Relaxed structures: Ti2TaIr

The outermost plane of Ir on both faces of a (110) film of Ti2TaIr was replaced by Co, Ni or Rh. The film has 16 atoms in its cell. They relaxed, at the in-plane lattice that an earlier step gave it.

A (110) film of Ti2TaIr, about 9 Å thick, relaxed in PBEsol (Quantum ESPRESSO):
16
Lattice="6.5649 0 0 0 4.3608 0 0 0 19.5439" pbc="T T F"
Ti 1.824 2.18 6.433
Ti 4.741 2.18 6.433
Ta 0 0 6.697
Ir 3.282 0 6.689
Ta 0 2.18 8.575
Ti 1.738 0 8.702
Ti 4.827 0 8.702
Ir 3.282 2.18 8.656
Ti 1.738 2.18 10.842
Ti 4.827 2.18 10.842
Ir 3.282 0 10.888
Ta 0 0 10.969
Ta 0 2.18 12.847
Ir 3.282 2.18 12.855
Ti 1.824 0 13.111
Ti 4.741 0 13.111

A (110) film of Ti2TaIr, about 9 Å thick, with Co for the outermost Ir, relaxed in PBEsol (Quantum ESPRESSO):
16
Lattice="6.5649 0 0 0 4.3608 0 0 0 19.6791" pbc="T T F"
Ti 1.853 2.18 6.575
Ti 4.712 2.18 6.575
Ta 0 0 6.778
Co 3.282 0 6.896
Ta 0 2.18 8.663
Ir 3.282 2.18 8.728
Ti 1.752 0 8.751
Ti 4.813 0 8.751
Ti 1.752 2.18 10.928
Ti 4.813 2.18 10.928
Ta 0 0 11.016
Ir 3.282 0 10.951
Co 3.282 2.18 12.783
Ta 0 2.18 12.901
Ti 1.853 0 13.105
Ti 4.712 0 13.105

A (110) film of Ti2TaIr, about 9 Å thick, with Ni for the outermost Ir, relaxed in PBEsol (Quantum ESPRESSO):
16
Lattice="6.5649 0 0 0 4.3608 0 0 0 19.6791" pbc="T T F"
Ti 1.784 2.18 6.577
Ti 4.781 2.18 6.577
Ta 0 0 6.773
Ni 3.282 0 6.843
Ta 0 2.18 8.669
Ir 3.282 2.18 8.708
Ti 1.744 0 8.763
Ti 4.821 0 8.763
Ti 1.744 2.18 10.917
Ti 4.821 2.18 10.917
Ta 0 0 11.01
Ir 3.282 0 10.971
Ni 3.282 2.18 12.836
Ta 0 2.18 12.906
Ti 1.784 0 13.102
Ti 4.781 0 13.102

A (110) film of Ti2TaIr, about 9 Å thick, with Rh for the outermost Ir, relaxed in PBEsol (Quantum ESPRESSO):
16
Lattice="6.5649 0 0 0 4.3608 0 0 0 19.6791" pbc="T T F"
Ti 1.803 2.18 6.527
Ti 4.762 2.18 6.527
Ta 0 0 6.769
Rh 3.282 0 6.756
Ta 0 2.18 8.656
Ir 3.282 2.18 8.715
Ti 1.744 0 8.766
Ti 4.821 0 8.766
Ti 1.744 2.18 10.913
Ti 4.821 2.18 10.913
Ta 0 0 11.024
Ir 3.282 0 10.964
Ta 0 2.18 12.91
Rh 3.282 2.18 12.923
Ti 1.803 0 13.152
Ti 4.762 0 13.152
